Crystal record: TiSHBr (R3m)

This crystal was modelled from ZrSHCl (R3m) by replacing Zr by Ti, then replacing Cl by Br.

Method
The geometry is from HSE06+D3 (VASP, 520 eV cutoff) under symmetry constraints. Single-point runs followed with RPA@r2SCAN (VASP). Values from r2SCAN+D3(BJ) (VASP) and the machine-learned potential SevenNet-l3i5+D3(BJ) follow a separate relaxation.

Computing times, on virtual CPUs of a shared Intel Xeon server
Method | k-points | One run
HSE06+D3 (VASP) | 4×4×4 | not given
r2SCAN+D3(BJ) (VASP) | 10×10×10 | not given
DSH (our DFT code) | 6×6×6 | 91 s on 1 CPU
RPA@r2SCAN (VASP) | n/a | not given
HSE06+BSE (VASP) | 10×10×10 | not given
SevenNet-l3i5+D3(BJ) | n/a | under 1 s on 1 CPU
One run is the wall time to compute the 4-atom cell from scratch, at fixed geometry with those k-points, plus any analysis of its bands, orbitals and charges, which differs between methods. One run of DSH (our DFT code) leaves out the run for its permittivity. Semilocal runs correct the energies, forces and stresses of HSE06+D3 (VASP) for a coarse k-mesh, and a single run's time leaves them out. The time of a method with +BSE in its name includes its semilocal bands and screening, but not the run whose gap it borrows. The RPA's time for a cell covers about twenty starts of its program, on the primitive cell and several k-meshes, which count as one run.

The formation energy's elemental references include the Br2 molecule and the S8 molecule. The RPA's numerical error is about 5 meV per atom in a crystal with a clear gap and 15 in one without, or at times three times that, so it doesn't resolve smaller differences. Optical values are for the mean permittivity over polarisations, from direct transitions, broadened by 0.1 eV or more, and lack excitons, local fields and phonons. They have a k-mesh of their own (20×20×20), which can leave them a few per cent off. For HSE06+D3 they come from its own bands, often on a coarser mesh. The onset of absorption is not the band gap. In tests on known crystals, it was typically 23% too low in PBEsol and 8% too low in r2SCAN, but 9% too high with the hybrid HSE06. In tests on transparent crystals, the index at 589 nm was typically 11% too high in PBEsol and 6% too high in r2SCAN, and 3 or 4% off with the hybrid HSE06. HSE06+D3 (VASP): In tests on layered crystals, this functional mostly had a layer's own lattice within 1%, but put the layers 2 to 3% too far apart. The HSE06+D3 k-mesh is coarse, which can put its gap about 0.1 eV off.

Properties
Property | HSE06+D3 | r2SCAN+D3(BJ) | RPA@r2SCAN | SevenNet-l3i5+D3(BJ)
Band gap (eV) | 1.90 | 1.24 | n/a | n/a
Formation energy (eV/atom) | n/a | −1.184 | −1.072 | −1.151
Volume per atom (Å³) | 15.57 | 15.60 | n/a | 15.66
Onset of strong absorption (10 per μm), in eV | 2.27 | 1.61 | n/a | n/a
Reflectance at 589 nm (%) | 30.1 | 28.9 | n/a | n/a
Refractive index at 589 nm | 3.43 | 3.26 | n/a | n/a

In HSE06+D3 the gap is indirect. Excitons were added by the Bethe-Salpeter equation (HSE06+BSE, in VASP), on r2SCAN bands moved rigidly to the gap of HSE06+D3. In tests, such excitons' binding energies lay 10 to 90% above those of published calculations. The ions are held still. In a polar crystal their screening weakens the real binding, at times severalfold if it is well under 1 eV. HSE06's gap is often 1 to 3 eV too narrow in a wide-gap crystal, and about 1 eV in a thin film, which puts the excitons too low by as much, and an index up to 15% too high. In HSE06+BSE, the lowest direct exciton's binding energy is 0.29 eV, the lowest bright exciton's energy is 1.90 eV and the onset of strong absorption is 1.80 eV. The binding energy counts from the smallest direct gap, and that exciton is bright.

Stability
At 0 K, rVV10 in the program VASP finds no imaginary vibration at the zone centre.

Structure
The crystal is trigonal (R3m). Its primitive cell in POSCAR format:
TiSHBr
1.0
1.654 -2.8648 0
1.654 2.8648 0
-1.654 0.9549 6.5707
H S Br Ti
1 1 1 1
Direct
0.3299 0.6649 0.9948
0.823 0.4115 0.2345
0.4832 0.2416 0.7248
0.0035 0.0018 0.0053